Crystal record: Ag2CdThTe4 (P2/m)

Ag2CdThTe4 was built from Li2CaThTe4 (P2/m) by replacing Ca by Cd, then replacing Li by Ag.

How was it computed?
We optimised the atoms and lattice with plane-wave r2SCAN in our DFT code, keeping the symmetry. We then ran the hybrid HSE06 (our DFT code) on the result. For comparison we relaxed it with PBEsol (our DFT code).

Computing times, on virtual CPUs of a shared Intel Xeon server
Method | k-points | One run
r2SCAN (our DFT code) | 4×6×4 | 2.5 min on 2 CPUs
PBEsol (our DFT code) | 4×6×4 | 1.9 min on 1 CPU
MS0 (VASP) | 4×6×4 | not given
r2SCAN+SOC (our DFT code) | 4×6×4 | 2.4 min on 4 CPUs
HSE06 (our DFT code) | 2×4×2 | 2.7 min on 1 CPU
DSH (VASP) | 2×4×2 | not given
One run is the wall time to compute the 8-atom cell from scratch, at fixed geometry with those k-points, plus any analysis of its bands, orbitals and charges, which differs between methods. One run of DSH (VASP) leaves out the run for its permittivity.

A machine-learned potential finds that this structure, once disturbed, distorts and gains at least 79 meV per atom. Spin-orbit coupling is left out of the properties listed below, though the crystal holds Te and Th.

Where are the atoms?
The crystal is monoclinic (P2/m). Its primitive cell in extended XYZ format, in Å:
8
Lattice="7.333 0 0.0655 0 4.4493 0 -2.4356 0 7.23" pbc="T T T"
Ag 0 0 0
Ag -1.218 2.225 3.615
Cd 3.666 2.225 0.033
Te 0.02 0 5.624
Te 4.877 0 1.671
Te 1.052 2.225 1.908
Te 3.845 2.225 5.387
Th 2.449 0 3.648

Th has 6 Te at 3.13 to 3.15 Å; Cd has 6 Te at 3.02 to 3.22 Å; Ag has 6 Te at 2.84 to 3.24 Å.

What does the calculation predict?
Property | Method and value
Band gap (eV) | r2SCAN gives 0.46, HSE06 gives 0.68, PBEsol gives 0.00
Formation energy (eV/atom) | r2SCAN gives −0.609, PBEsol gives −0.426
Volume per atom (Å³) | r2SCAN gives 29.57, PBEsol gives 27.83
Bulk modulus (GPa) | PBEsol gives 53
Harmonic-mean electron mass (m_e) | r2SCAN gives 0.311
Harmonic-mean hole mass (m_e) | r2SCAN gives 0.37

In r2SCAN the valence edge is mainly Te p; the conduction edge is mainly Th d and Cd s.

What is known of its stability?
At 0 K, r2SCAN finds it unstable, with imaginary vibration at the zone centre (down to 35i cm⁻¹).